Crystal record: NaLuCo6O8 (R-3)

The starting structure is that of NaLuPd6O8 (Pm-3), with Pd replaced by Co.

Method
VASP relaxed the atoms and the lattice in PBE+U, with PBE PAW potentials (O, Na_pv, Co, Lu_3), a 520 eV cutoff, Gaussian smearing of 0.05 eV, U = 3.32 eV on Co d and 4×4×4 k-points along the computed cell's own vectors. r2SCAN was run once at that geometry, with no U, from the same starting spins. The spins are collinear and spin–orbit coupling is left out, so no moment has an orbital part. An atom's moment is the part within a sphere round it, so the atoms' moments needn't add up to the cell's. In a test, such moments on V to Ni lay typically 0.2 to 0.4 μB from measured ordered moments. In a test, a search of spin orders like the one below ended with antiparallel spins for three in four known antiferromagnets, and with parallel ones for seven in eight ferromagnets.

Computing times, on virtual CPUs of a shared Intel Xeon server
Method | k-points | Work | Runs | Total CPU time
PBE+U (VASP) | 4×4×4 | 1 cell of 16 atoms, relaxed | 16 | 4.2 h
r2SCAN (VASP) | 4×4×4 | 1 cell of 16 atoms, fixed geometry | 1 | 31 min
A total includes any relaxation, mostly from another method's geometry, and further runs for band edges, spin states, other properties or references, whose cells and meshes can differ.

The relaxed crystal lies within 0.1 Å of the higher symmetry Pm-3. In a test of crystals so near a higher symmetry, about one in twenty had stopped over 1 meV per atom short of its minimum. With the Lu_3 pseudopotential, Lu's bonds to O and F come out up to about 1% shorter than in all-electron runs with the same functional, and volumes up to 4% smaller. The PBE+U formation energy is against the pure elements, each relaxed by the same method but with no U on Co. It includes the fitted corrections of Wang et al. (2021) that the Materials Project uses: −0.687 eV for each O and −1.638 eV for each Co. In a test on known compounds, such values lay typically 0.05 eV per atom from measured enthalpies, and over 0.18 in one case of ten. It doesn't show whether the crystal is stable against other compounds.

Structure
The crystal is trigonal (R-3). Its 16-atom cell in JSON:
{"lattice_angstrom": [[5.6472, -0.011, -0.011], [-0.011, 5.6472, -0.011], [-0.011, -0.011, 5.6472]], "species": ["O", "O", "O", "O", "O", "O", "O", "O", "Na", "Co", "Co", "Co", "Co", "Co", "Co", "Lu"], "fractional": [[0.2388, 0.7584, 0.2452], [0.7584, 0.2452, 0.2388], [0.2452, 0.2388, 0.7584], [0.7587, 0.7587, 0.7587], [0.7612, 0.2416, 0.7548], [0.2416, 0.7548, 0.7612], [0.7548, 0.7612, 0.2416], [0.2413, 0.2413, 0.2413], [0.5, 0.5, 0.5], [0.7506, 0.4992, 0.9997], [0.4992, 0.9997, 0.7506], [0.9997, 0.7506, 0.4992], [0.5008, 0.0003, 0.2494], [0.0003, 0.2494, 0.5008], [0.2494, 0.5008, 0.0003], [0.0, 0.0, 0.0]]}

Spin moments in μB, in the same order of atoms:
PBE+U: −0.05 −0.05 −0.05 0.16 0.05 0.05 0.05 −0.16 0.00 2.61 2.61 2.61 −2.61 −2.61 −2.61 0.00
r2SCAN: −0.06 −0.06 −0.06 0.19 0.06 0.06 0.06 −0.19 0.00 2.51 2.51 2.51 −2.51 −2.51 −2.51 0.00

Results
Property | Method and value
Net spin moment of the 16-atom cell | PBE+U gives 0.00 μB, r2SCAN gives 0.00 μB
Formation energy | PBE+U gives −1.606 eV/atom
Volume | PBE+U gives 11.26 Å³ per atom

In PBE+U the state given has antiparallel spins that cancel, and a gap at the computed k-points. Its spins started with sizes of 4 μB on Co. The crystal was first relaxed from a start with parallel spins, and two other patterns of signs were then tried at that geometry. The lower lay 245 meV per atom of Co below the first state, so it was relaxed in its turn and is the one given. The first had parallel spins, with a net moment of 14.65 μB for this cell. An order that wasn't tried may lie lower. The relaxation kept the symmetry of the atoms and their starting spins. Any distortions of under 0.02 Å were then averaged out. The crystal started in the space group Pm-3 and ended in R-3. That change may belong to this one state at 0 K, and need not be seen in a sample.